Tetragonal Ti2SiAsTe2 from first principles

The starting structure is a calculated one, made by putting other elements into a structure from the Materials Project or the Crystallography Open Database and relaxing it with the learned potential PET-OMat.

How was it computed?
r2SCAN+D3(BJ): meta-GGA DFT (our DFT code), gave the structure
rVV10: plane-wave DFT (our DFT code), relaxed for itself
LDA: plane-wave DFT (GPAW), relaxed for itself

Computing times, on virtual CPUs of a shared AMD EPYC server
Method | k-points | One run
r2SCAN+D3(BJ) (our DFT code) | 10×10×4 | 57 s on 1 CPU
r2SCAN+D3(BJ) (VASP) | 10×10×4 | not given
rVV10 (our DFT code) | 10×10×4 | 50 s on 1 CPU
LDA (GPAW) | 10×10×4 | not given
r2SCAN-L (VASP) | 10×10×4 | not given
HSE06+D3(BJ) (our DFT code) | 10×10×4 | 1.9 min on 6 CPUs
PBEsol+DMFT (w2dynamics) | 10×10×4 | not given
One run is the wall time to compute the 6-atom cell from scratch, at fixed geometry with those k-points, plus any analysis of its bands, orbitals and charges, which differs between methods. DMFT's k-points and times are for primitive cells, which can have fewer atoms, and one run covers its bands and all the iterations of its loop.

The density of states is a broadened average over interpolated bands, and can be 20% or more from the value at the Fermi level itself.

Where are the atoms?
data_Ti2SiAsTe2
_symmetry_space_group_name_H-M 'P-4m2'
_symmetry_Int_Tables_number 115
_cell_length_a 3.583
_cell_length_b 3.583
_cell_length_c 9.677
_cell_angle_alpha 90
_cell_angle_beta 90
_cell_angle_gamma 90
loop_
_atom_site_label
_atom_site_fract_x
_atom_site_fract_y
_atom_site_fract_z
Si1 0 0 0
Ti1 0 0.5 0.2014
As1 0.5 0.5 0
Te1 0.5 0 0.3378

What does the calculation predict?
Formation energy (eV/atom): r2SCAN+D3(BJ) gives −0.734, rVV10 gives −0.535, LDA gives −0.705
Volume per atom (Å³): r2SCAN+D3(BJ) gives 20.71, rVV10 gives 21.82, LDA gives 19.48
Bulk modulus (GPa): rVV10 gives 49
Density of states at E_F (states/eV per atom): r2SCAN+D3(BJ) gives 0.33, rVV10 gives 0.38, LDA gives 0.38
Shear modulus (GPa): rVV10 gives 30
Highest phonon at Γ (cm⁻¹): rVV10 gives 329

It has no band gap in r2SCAN+D3(BJ), and the states at the Fermi level are mainly Ti d. It has none in HSE06+D3(BJ) either. Dynamical mean-field theory (PBEsol+DMFT in w2dynamics; U = 3.7 eV and J = 0.57 eV on Ti d; a static U of 2 eV on As p and 2 eV on Te p) describes the paramagnet at 600 K. Such results depend on U and J, and some true Mott insulators stay metals. The paramagnet is a Fermi liquid. It has a mass enhancement of 1.1 and no large unscreened d moment.

What is known of its stability?
At 0 K, rVV10 finds no imaginary vibration at the zone centre.